Relaxed structures: NbSn2

Films of NbSn2 were cut with (100) or (101) faces. Each has the bulk's composition, and bare surfaces. The in-plane lattice was held at the bulk's, and all atoms relaxed.

The (100) surface of NbSn2 (I4/mcm), 10.3 Å film, relaxed in r2SCAN (VASP):
18
Lattice="5.5713 0 0 0 6.955 0 0 0 22.0917" pbc="T T F"
Sn 0 1.104 6.53
Sn 2.786 5.851 6.53
Nb 1.393 3.477 7.619
Nb 4.178 3.477 7.619
Sn 2.786 1.148 8.665
Sn 0 5.807 8.665
Sn 0 2.361 9.934
Sn 2.786 4.594 9.934
Nb 1.393 0 11.046
Nb 4.178 0 11.046
Sn 2.786 2.361 12.158
Sn 0 4.594 12.158
Sn 0 1.148 13.427
Sn 2.786 5.807 13.427
Nb 1.393 3.477 14.472
Nb 4.178 3.477 14.472
Sn 2.786 1.104 15.562
Sn 0 5.851 15.562

The (100) surface of NbSn2 (I4/mcm), 10.3 Å film, relaxed in PBEsol (VASP):
18
Lattice="5.524 0 0 0 6.8889 0 0 0 22.0917" pbc="T T F"
Sn 0 1.073 6.568
Sn 2.762 5.816 6.568
Nb 1.381 3.444 7.636
Nb 4.143 3.444 7.636
Sn 2.762 1.14 8.702
Sn 0 5.749 8.702
Sn 0 2.347 9.949
Sn 2.762 4.542 9.949
Nb 1.381 0 11.046
Nb 4.143 0 11.046
Sn 2.762 2.347 12.143
Sn 0 4.542 12.143
Sn 0 1.14 13.39
Sn 2.762 5.749 13.39
Nb 1.381 3.444 14.456
Nb 4.143 3.444 14.456
Sn 2.762 1.073 15.524
Sn 0 5.816 15.524
